Relaxed structures: VTe2

Biaxial strain was applied to VTe2 in the (0001) plane. Positive strain is tensile. The atoms and the rest of the lattice relaxed, so that the only stress is the imposed one.

VTe2 (P-3m1), spin-polarized, relaxed in LDA (GPAW) (doubtful):
{"group": "P-3m1", "cell": {"a": 3.52, "c": 6.319}, "sites": [["Te", "2d", "1/3", "2/3", 0.2655], ["V", "1a", 0, 0, 0]]}

VTe2 (P-3m1), -3% biaxial strain in the (0001) plane, spin-polarized, relaxed in rev-vdW-DF2 (VASP):
{"group": "P-3m1", "cell": {"a": 3.508, "c": 6.89}, "sites": [["Te", "2d", "1/3", "2/3", 0.2545], ["V", "1a", 0, 0, 0]]}

VTe2 (P-3m1), -3% biaxial strain in the (0001) plane, spin-polarized, relaxed in LDA (GPAW):
{"group": "P-3m1", "cell": {"a": 3.414, "c": 6.685}, "sites": [["Te", "2d", "1/3", "2/3", 0.259], ["V", "1a", 0, 0, 0]]}

VTe2 (P-3m1), -3% biaxial strain in the (0001) plane, spin-polarized, relaxed in r2SCAN+rVV10 (VASP) (doubtful):
{"group": "P-3m1", "cell": {"a": 3.596, "c": 6.938}, "sites": [["Te", "2d", "1/3", "2/3", 0.2503], ["V", "1a", 0, 0, 0]]}

VTe2 (P-3m1), -1.5% biaxial strain in the (0001) plane, spin-polarized, relaxed in rev-vdW-DF2 (VASP):
{"group": "P-3m1", "cell": {"a": 3.563, "c": 6.755}, "sites": [["Te", "2d", "1/3", "2/3", 0.2563], ["V", "1a", 0, 0, 0]]}

VTe2 (P-3m1), -1.5% biaxial strain in the (0001) plane, spin-polarized, relaxed in LDA (GPAW) (doubtful):
{"group": "P-3m1", "cell": {"a": 3.467, "c": 6.43}, "sites": [["Te", "2d", "1/3", "2/3", 0.2645], ["V", "1a", 0, 0, 0]]}

VTe2 (P-3m1), -1.5% biaxial strain in the (0001) plane, spin-polarized, relaxed in r2SCAN+rVV10 (VASP) (doubtful):
{"group": "P-3m1", "cell": {"a": 3.651, "c": 6.806}, "sites": [["Te", "2d", "1/3", "2/3", 0.2513], ["V", "1a", 0, 0, 0]]}

VTe2 (P-3m1), +1.5% biaxial strain in the (0001) plane, spin-polarized, relaxed in rev-vdW-DF2 (VASP):
{"group": "P-3m1", "cell": {"a": 3.671, "c": 6.436}, "sites": [["Te", "2d", "1/3", "2/3", 0.2607], ["V", "1a", 0, 0, 0]]}

VTe2 (P-3m1), +1.5% biaxial strain in the (0001) plane, spin-polarized, relaxed in LDA (GPAW) (doubtful):
{"group": "P-3m1", "cell": {"a": 3.573, "c": 6.235}, "sites": [["Te", "2d", "1/3", "2/3", 0.2658], ["V", "1a", 0, 0, 0]]}

VTe2 (P-3m1), +1.5% biaxial strain in the (0001) plane, spin-polarized, relaxed in r2SCAN+rVV10 (VASP):
{"group": "P-3m1", "cell": {"a": 3.763, "c": 6.434}, "sites": [["Te", "2d", "1/3", "2/3", 0.2558], ["V", "1a", 0, 0, 0]]}

VTe2 (P-3m1), +3% biaxial strain in the (0001) plane, spin-polarized, relaxed in rev-vdW-DF2 (VASP):
{"group": "P-3m1", "cell": {"a": 3.725, "c": 6.349}, "sites": [["Te", "2d", "1/3", "2/3", 0.2604], ["V", "1a", 0, 0, 0]]}

VTe2 (P-3m1), +3% biaxial strain in the (0001) plane, spin-polarized, relaxed in LDA (GPAW) (doubtful):
{"group": "P-3m1", "cell": {"a": 3.625, "c": 6.158}, "sites": [["Te", "2d", "1/3", "2/3", 0.2659], ["V", "1a", 0, 0, 0]]}

VTe2 (P-3m1), +3% biaxial strain in the (0001) plane, spin-polarized, relaxed in r2SCAN+rVV10 (VASP):
{"group": "P-3m1", "cell": {"a": 3.818, "c": 6.293}, "sites": [["Te", "2d", "1/3", "2/3", 0.2564], ["V", "1a", 0, 0, 0]]}

VTe2 (P-3m1), +3% biaxial strain in the (0001) plane, other dimensions held, spin-polarized, relaxed in rev-vdW-DF2 (VASP) (doubtful):
{"group": "P-3m1", "cell": {"a": 3.725, "c": 6.55}, "sites": [["Te", "2d", "1/3", "2/3", 0.2543], ["V", "1a", 0, 0, 0]]}

VTe2 (P-3m1), +3% biaxial strain in the (0001) plane, other dimensions held, spin-polarized, relaxed in LDA (GPAW) (doubtful):
{"group": "P-3m1", "cell": {"a": 3.625, "c": 6.318}, "sites": [["Te", "2d", "1/3", "2/3", 0.2607], ["V", "1a", 0, 0, 0]]}

VTe2 (P-3m1), +3% biaxial strain in the (0001) plane, other dimensions held, spin-polarized, relaxed in r2SCAN+rVV10 (VASP):
{"group": "P-3m1", "cell": {"a": 3.818, "c": 6.558}, "sites": [["Te", "2d", "1/3", "2/3", 0.2495], ["V", "1a", 0, 0, 0]]}
